Relaxed structures: HfMoC

In HfMoC, every Hf atom was replaced by Ti, V or W. Each began in the structure of HfMoC, and the atoms and the lattice relaxed within its symmetry.

WMoC (P3m1), relaxed in revPBE (VASP):
{"group": "P3m1", "cell": {"a": 3.072, "c": 4.68}, "sites": [["C", "1a", 0, 0, 0.9999], ["Mo", "1b", "1/3", "2/3", 0.2521], ["W", "1c", "2/3", "1/3", 0.748]]}

WMoC (P3m1), held on the lattice of HfMoC, relaxed in PBEsol (our DFT code):
{"group": "P3m1", "cell": {"a": 3.105, "c": 4.961}, "sites": [["C", "1a", 0, 0, 0.9992], ["Mo", "1b", "1/3", "2/3", 0.2426], ["W", "1c", "2/3", "1/3", 0.7582]]}

WMoC (P3m1), held on the lattice of HfMoC, relaxed in r2SCAN (our DFT code):
{"group": "P3m1", "cell": {"a": 3.125, "c": 4.997}, "sites": [["C", "1a", 0, 0, 0.998], ["Mo", "1b", "1/3", "2/3", 0.2429], ["W", "1c", "2/3", "1/3", 0.7591]]}
